Sc2In2AlN5 (C2/m)

The starting structure is that of ScN (Fm-3m), with 2/5 of the Sc replaced by In and 1/5 of the Sc replaced by Al in one ordered arrangement.

We optimised the atoms and lattice with plane-wave r2SCAN in VASP, keeping the symmetry. For comparison we relaxed it with PBEsol (VASP) and the machine-learned potential PET-OMat-S.

Computing times, on virtual CPUs of a shared server
Method | k-points | Work | Runs | Total CPU time
r2SCAN (VASP) | 3×7×1 or 9×9×9 | 5 cells of 10 to 40 atoms, relaxed | 29 | 17 h
PBEsol (VASP) | 3×7×1 or 9×9×9 | 5 cells of 10 to 40 atoms, relaxed, some with phonons | 57 | 13 h
PET-OMat-S | n/a | 5 cells of 10 to 40 atoms, relaxed, some with phonons and elastic constants | 95 | 0.6 min
This crystal was computed as one of a series. A total includes any relaxation, mostly from another method's geometry, and further runs for band edges, spin states, other properties or references, whose cells and meshes can differ.

Property | Method and value
Band gap (eV) | r2SCAN gives 1.96, PBEsol gives 1.50
Formation energy (eV/atom) | r2SCAN gives −1.061, PBEsol gives −0.961, PET-OMat-S gives −0.839
Volume per atom (Å³) | r2SCAN gives 11.36, PBEsol gives 11.23, PET-OMat-S gives 11.56
Bulk modulus (GPa) | PET-OMat-S gives 177
Harmonic-mean electron mass (m_e) | r2SCAN gives 0.549, PBEsol gives 0.510
Harmonic-mean hole mass (m_e) | r2SCAN gives 0.72, PBEsol gives 0.71

In r2SCAN the gap is indirect; the valence edge is mainly N p; the conduction edge is mainly Sc d.

At 0 K, PBEsol finds no imaginary vibration at the zone centre.

The crystal is monoclinic (C2/m). Its primitive cell in POSCAR format:
Sc2In2AlN5
1.0
0 -3.1839 0
-5.2961 1.592 0.0083
-1.4337 1.592 -6.737
N Al Sc In
5 1 2 2
Direct
0.4103 0.2313 0.5894
0.1884 0.5838 0.793
0 0 0
0.8116 0.4162 0.207
0.5897 0.7687 0.4106
0 0.5 0.5
0.5974 0.3026 0.8922
0.4026 0.6974 0.1078
0.2028 0.1055 0.3002
0.7972 0.8945 0.6998

Sc has 6 N at 2.19 to 2.37 Å; Al has 6 N at 2.14 to 2.15 Å; In has 6 N at 2.23 to 2.39 Å.